Relaxed structures: Ti7CN6

A uniaxial stress strained Ti7CN6 along [1-100]. Positive strain is tensile. Indices refer to the conventional cell of the ordered crystal (R-3m). On the cubic axes of the simpler crystal in which C and N aren't told apart, [1-100] is of the type <211>. The atoms and the rest of the lattice relaxed, so that the only stress is the imposed one.

Ti7CN6 (R-3m), -1.2% uniaxial strain along [1-100], relaxed in r2SCAN:
{"group": "C2/m", "cell": {"a": 5.138, "b": 3.01, "c": 17.294, "beta": 95.59}, "sites": [["C", "2d", 0, 0.5, 0.5], ["N", "4i", 0.0713, 0, 0.2132], ["N", "4i", 0.1429, 0.5, 0.9291], ["N", "4i", 0.2149, 0, 0.6455], ["Ti", "2a", 0, 0, 0], ["Ti", "4i", 0.0717, 0.5, 0.716], ["Ti", "4i", 0.1426, 0, 0.4287], ["Ti", "4i", 0.2142, 0.5, 0.1422]]}

Ti7CN6 (R-3m), -1.2% uniaxial strain along [1-100], relaxed in PBEsol:
{"group": "C2/m", "cell": {"a": 5.103, "b": 2.989, "c": 17.176, "beta": 95.56}, "sites": [["C", "2d", 0, 0.5, 0.5], ["N", "4i", 0.0713, 0, 0.2132], ["N", "4i", 0.1429, 0.5, 0.929], ["N", "4i", 0.2149, 0, 0.6453], ["Ti", "2a", 0, 0, 0], ["Ti", "4i", 0.0717, 0.5, 0.716], ["Ti", "4i", 0.1424, 0, 0.4284], ["Ti", "4i", 0.2141, 0.5, 0.1422]]}

Ti7CN6 (R-3m), -2.4% uniaxial strain along [1-100], relaxed in r2SCAN:
{"group": "C2/m", "cell": {"a": 5.076, "b": 3.017, "c": 17.343, "beta": 95.37}, "sites": [["C", "2d", 0, 0.5, 0.5], ["N", "4i", 0.0715, 0, 0.2133], ["N", "4i", 0.1428, 0.5, 0.929], ["N", "4i", 0.2146, 0, 0.6455], ["Ti", "2a", 0, 0, 0], ["Ti", "4i", 0.0715, 0.5, 0.716], ["Ti", "4i", 0.1423, 0, 0.4288], ["Ti", "4i", 0.2143, 0.5, 0.1422]]}

Ti7CN6 (R-3m), -2.4% uniaxial strain along [1-100], relaxed in PBEsol:
{"group": "C2/m", "cell": {"a": 5.041, "b": 2.997, "c": 17.227, "beta": 95.3}, "sites": [["C", "2d", 0, 0.5, 0.5], ["N", "4i", 0.0714, 0, 0.2133], ["N", "4i", 0.1429, 0.5, 0.929], ["N", "4i", 0.2146, 0, 0.6452], ["Ti", "2a", 0, 0, 0], ["Ti", "4i", 0.0715, 0.5, 0.716], ["Ti", "4i", 0.1422, 0, 0.4284], ["Ti", "4i", 0.2142, 0.5, 0.1423]]}

Ti7CN6 (R-3m), -3.6% uniaxial strain along [1-100], relaxed in r2SCAN:
{"group": "C2/m", "cell": {"a": 5.013, "b": 3.026, "c": 17.392, "beta": 95.11}, "sites": [["C", "2d", 0, 0.5, 0.5], ["N", "4i", 0.0717, 0, 0.2133], ["N", "4i", 0.1428, 0.5, 0.929], ["N", "4i", 0.2143, 0, 0.6454], ["Ti", "2a", 0, 0, 0], ["Ti", "4i", 0.0712, 0.5, 0.716], ["Ti", "4i", 0.1421, 0, 0.4288], ["Ti", "4i", 0.2144, 0.5, 0.1423]]}

Ti7CN6 (R-3m), -3.6% uniaxial strain along [1-100], relaxed in PBEsol:
{"group": "C2/m", "cell": {"a": 4.979, "b": 3.005, "c": 17.279, "beta": 95.02}, "sites": [["C", "2d", 0, 0.5, 0.5], ["N", "4i", 0.0716, 0, 0.2133], ["N", "4i", 0.1428, 0.5, 0.929], ["N", "4i", 0.2144, 0, 0.6451], ["Ti", "2a", 0, 0, 0], ["Ti", "4i", 0.0714, 0.5, 0.7159], ["Ti", "4i", 0.142, 0, 0.4284], ["Ti", "4i", 0.2144, 0.5, 0.1423]]}

Ti7CN6 (R-3m), -3.6% uniaxial strain along [1-100], other dimensions held, relaxed in r2SCAN:
{"group": "C2/m", "cell": {"a": 5.013, "b": 3.002, "c": 17.241, "beta": 95.56}, "sites": [["C", "2d", 0, 0.5, 0.5], ["N", "4i", 0.0716, 0, 0.2133], ["N", "4i", 0.1428, 0.5, 0.929], ["N", "4i", 0.2145, 0, 0.6454], ["Ti", "2a", 0, 0, 0], ["Ti", "4i", 0.0713, 0.5, 0.716], ["Ti", "4i", 0.1419, 0, 0.4287], ["Ti", "4i", 0.2143, 0.5, 0.1423]]}

Ti7CN6 (R-3m), -3.6% uniaxial strain along [1-100], other dimensions held, relaxed in PBEsol:
{"group": "C2/m", "cell": {"a": 4.979, "b": 2.982, "c": 17.122, "beta": 95.56}, "sites": [["C", "2d", 0, 0.5, 0.5], ["N", "4i", 0.0715, 0, 0.2133], ["N", "4i", 0.1428, 0.5, 0.929], ["N", "4i", 0.2145, 0, 0.6451], ["Ti", "2a", 0, 0, 0], ["Ti", "4i", 0.0714, 0.5, 0.7159], ["Ti", "4i", 0.1418, 0, 0.4283], ["Ti", "4i", 0.2143, 0.5, 0.1423]]}
